Relaxed structures: AgIn

Biaxial strain was applied to AgIn in the (0001) plane. Positive strain is tensile. The atoms and the rest of the lattice relaxed, so that the only stress is the imposed one.

AgIn (P-3m1), relaxed in r2SCAN (our DFT code):
{"group": "P-3m1", "cell": {"a": 3.2, "c": 9.589}, "sites": [["Ag", "2d", "1/3", "2/3", 0.8871], ["In", "2d", "1/3", "2/3", 0.3573]]}

AgIn (P-3m1), relaxed in PBE (VASP):
{"group": "P-3m1", "cell": {"a": 3.225, "c": 9.848}, "sites": [["Ag", "2d", "1/3", "2/3", 0.8882], ["In", "2d", "1/3", "2/3", 0.356]]}

AgIn (P-3m1), relaxed in PBEsol (our DFT code):
{"group": "P-3m1", "cell": {"a": 3.182, "c": 9.372}, "sites": [["Ag", "2d", "1/3", "2/3", 0.8861], ["In", "2d", "1/3", "2/3", 0.3572]]}

AgIn (P-3m1), relaxed in AM05 (SIESTA):
{"group": "P-3m1", "cell": {"a": 3.126, "c": 9.81}, "sites": [["Ag", "2d", "1/3", "2/3", 0.8879], ["In", "2d", "1/3", "2/3", 0.3556]]}

AgIn (P-3m1), +1% biaxial strain in the (0001) plane, relaxed in r2SCAN (our DFT code):
{"group": "P-3m1", "cell": {"a": 3.236, "c": 9.424}, "sites": [["Ag", "2d", "1/3", "2/3", 0.8865], ["In", "2d", "1/3", "2/3", 0.3575]]}

AgIn (P-3m1), +1% biaxial strain in the (0001) plane, relaxed in PBE (VASP):
{"group": "P-3m1", "cell": {"a": 3.258, "c": 9.713}, "sites": [["Ag", "2d", "1/3", "2/3", 0.888], ["In", "2d", "1/3", "2/3", 0.3557]]}

AgIn (P-3m1), +1% biaxial strain in the (0001) plane, relaxed in PBEsol (our DFT code):
{"group": "P-3m1", "cell": {"a": 3.219, "c": 9.266}, "sites": [["Ag", "2d", "1/3", "2/3", 0.8861], ["In", "2d", "1/3", "2/3", 0.3568]]}

AgIn (P-3m1), +1% biaxial strain in the (0001) plane, relaxed in AM05 (SIESTA):
{"group": "P-3m1", "cell": {"a": 3.155, "c": 9.68}, "sites": [["Ag", "2d", "1/3", "2/3", 0.8874], ["In", "2d", "1/3", "2/3", 0.3567]]}

AgIn (P-3m1), +2% biaxial strain in the (0001) plane, relaxed in r2SCAN (our DFT code):
{"group": "P-3m1", "cell": {"a": 3.268, "c": 9.325}, "sites": [["Ag", "2d", "1/3", "2/3", 0.8865], ["In", "2d", "1/3", "2/3", 0.3574]]}

AgIn (P-3m1), +2% biaxial strain in the (0001) plane, relaxed in PBE (VASP):
{"group": "P-3m1", "cell": {"a": 3.291, "c": 9.561}, "sites": [["Ag", "2d", "1/3", "2/3", 0.8875], ["In", "2d", "1/3", "2/3", 0.3557]]}

AgIn (P-3m1), +2% biaxial strain in the (0001) plane, relaxed in PBEsol (our DFT code):
{"group": "P-3m1", "cell": {"a": 3.251, "c": 9.199}, "sites": [["Ag", "2d", "1/3", "2/3", 0.8862], ["In", "2d", "1/3", "2/3", 0.3563]]}

AgIn (P-3m1), +2% biaxial strain in the (0001) plane, relaxed in AM05 (SIESTA):
{"group": "P-3m1", "cell": {"a": 3.187, "c": 9.541}, "sites": [["Ag", "2d", "1/3", "2/3", 0.8868], ["In", "2d", "1/3", "2/3", 0.3575]]}

AgIn (P-3m1), +3% biaxial strain in the (0001) plane, relaxed in r2SCAN (our DFT code):
{"group": "P-3m1", "cell": {"a": 3.3, "c": 9.256}, "sites": [["Ag", "2d", "1/3", "2/3", 0.8864], ["In", "2d", "1/3", "2/3", 0.3573]]}

AgIn (P-3m1), +3% biaxial strain in the (0001) plane, relaxed in PBE (VASP):
{"group": "P-3m1", "cell": {"a": 3.323, "c": 9.467}, "sites": [["Ag", "2d", "1/3", "2/3", 0.8873], ["In", "2d", "1/3", "2/3", 0.3557]]}

AgIn (P-3m1), +3% biaxial strain in the (0001) plane, relaxed in PBEsol (our DFT code):
{"group": "P-3m1", "cell": {"a": 3.283, "c": 9.104}, "sites": [["Ag", "2d", "1/3", "2/3", 0.8861], ["In", "2d", "1/3", "2/3", 0.3562]]}

AgIn (P-3m1), +3% biaxial strain in the (0001) plane, relaxed in AM05 (SIESTA):
{"group": "P-3m1", "cell": {"a": 3.218, "c": 9.403}, "sites": [["Ag", "2d", "1/3", "2/3", 0.8863], ["In", "2d", "1/3", "2/3", 0.3581]]}

AgIn (P-3m1), +3% biaxial strain in the (0001) plane, other dimensions held, relaxed in r2SCAN (our DFT code):
{"group": "P-3m1", "cell": {"a": 3.3, "c": 9.574}, "sites": [["Ag", "2d", "1/3", "2/3", 0.8886], ["In", "2d", "1/3", "2/3", 0.3544]]}

AgIn (P-3m1), +3% biaxial strain in the (0001) plane, other dimensions held, relaxed in PBE (VASP):
{"group": "P-3m1", "cell": {"a": 3.323, "c": 9.851}, "sites": [["Ag", "2d", "1/3", "2/3", 0.8897], ["In", "2d", "1/3", "2/3", 0.353]]}

AgIn (P-3m1), +3% biaxial strain in the (0001) plane, other dimensions held, relaxed in PBEsol (our DFT code):
{"group": "P-3m1", "cell": {"a": 3.283, "c": 9.353}, "sites": [["Ag", "2d", "1/3", "2/3", 0.8876], ["In", "2d", "1/3", "2/3", 0.3542]]}

AgIn (P-3m1), +3% biaxial strain in the (0001) plane, other dimensions held, relaxed in AM05 (SIESTA):
{"group": "P-3m1", "cell": {"a": 3.218, "c": 9.824}, "sites": [["Ag", "2d", "1/3", "2/3", 0.889], ["In", "2d", "1/3", "2/3", 0.354]]}
